Relaxed structures: MoFe4Pt

One point defect at a time was put into MoFe4Pt: Mo vacancy; Fe-on-Pt antisite. The perfect cell has 24 atoms. Its lattice was held, and the atoms relaxed.

MoFe4Pt (F-43m), spin-polarized, relaxed in r2SCAN (doubtful):
{"group": "F-43m", "cell": {"a": 6.743}, "sites": [["Fe", "16e", 0.1257, 0.1257, 0.6257], ["Mo", "4a", 0, 0, 0], ["Pt", "4c", 0.25, 0.25, 0.25]]}

MoFe4Pt (F-43m), spin-polarized, relaxed in PBEsol (doubtful):
{"group": "F-43m", "cell": {"a": 6.589}, "sites": [["Fe", "16e", 0.1247, 0.1247, 0.6247], ["Mo", "4a", 0, 0, 0], ["Pt", "4c", 0.25, 0.25, 0.25]]}

MoFe4Pt (F-43m), spin-polarized, relaxed in r2SCAN+rVV10 (doubtful):
{"group": "F-43m", "cell": {"a": 6.718}, "sites": [["Fe", "16e", 0.1257, 0.1257, 0.6257], ["Mo", "4a", 0, 0, 0], ["Pt", "4c", 0.25, 0.25, 0.25]]}

A neutral Mo vacancy in MoFe4Pt (F-43m), 24-atom cell, spin-polarized, relaxed in r2SCAN (doubtful):
{"group": "P-43m", "cell": {"a": 6.743}, "sites": [["Fe", "4e", 0.3738, 0.3738, 0.6262], ["Fe", "12i", 0.1245, 0.1245, 0.6258], ["Mo", "3c", 0, 0.5, 0.5], ["Pt", "4e", 0.2481, 0.2481, 0.2481]]}

A neutral Mo vacancy in MoFe4Pt (F-43m), 24-atom cell, spin-polarized, relaxed in PBEsol (doubtful):
{"group": "P-43m", "cell": {"a": 6.589}, "sites": [["Fe", "4e", 0.3755, 0.3755, 0.6245], ["Fe", "12i", 0.1252, 0.1252, 0.6249], ["Mo", "3c", 0, 0.5, 0.5], ["Pt", "4e", 0.2493, 0.2493, 0.2493]]}

A neutral Mo vacancy in MoFe4Pt (F-43m), 24-atom cell, spin-polarized, relaxed in r2SCAN+rVV10 (doubtful):
{"group": "P-43m", "cell": {"a": 6.718}, "sites": [["Fe", "4e", 0.3739, 0.3739, 0.6261], ["Fe", "12i", 0.1244, 0.1244, 0.626], ["Mo", "3c", 0, 0.5, 0.5], ["Pt", "4e", 0.248, 0.248, 0.248]]}

A neutral Fe-on-Pt antisite in MoFe4Pt (F-43m), 24-atom cell, spin-polarized, relaxed in r2SCAN (doubtful):
{"group": "P-43m", "cell": {"a": 6.743}, "sites": [["Fe", "1b", 0.5, 0.5, 0.5], ["Fe", "4e", 0.1235, 0.1235, 0.8765], ["Fe", "12i", 0.1255, 0.3749, 0.6251], ["Mo", "4e", 0.2524, 0.2524, 0.2524], ["Pt", "3d", 0, 0, 0.5]]}

A neutral Fe-on-Pt antisite in MoFe4Pt (F-43m), 24-atom cell, spin-polarized, relaxed in PBEsol (doubtful):
{"group": "P-43m", "cell": {"a": 6.589}, "sites": [["Fe", "1b", 0.5, 0.5, 0.5], ["Fe", "4e", 0.1254, 0.1254, 0.8746], ["Fe", "12i", 0.1268, 0.3758, 0.6242], ["Mo", "4e", 0.2503, 0.2503, 0.2503], ["Pt", "3d", 0, 0, 0.5]]}

A neutral Fe-on-Pt antisite in MoFe4Pt (F-43m), 24-atom cell, spin-polarized, relaxed in r2SCAN+rVV10 (doubtful):
{"group": "P-43m", "cell": {"a": 6.718}, "sites": [["Fe", "1b", 0.5, 0.5, 0.5], ["Fe", "4e", 0.1235, 0.1235, 0.8765], ["Fe", "12i", 0.1255, 0.3749, 0.6251], ["Mo", "4e", 0.2521, 0.2521, 0.2521], ["Pt", "3d", 0, 0, 0.5]]}
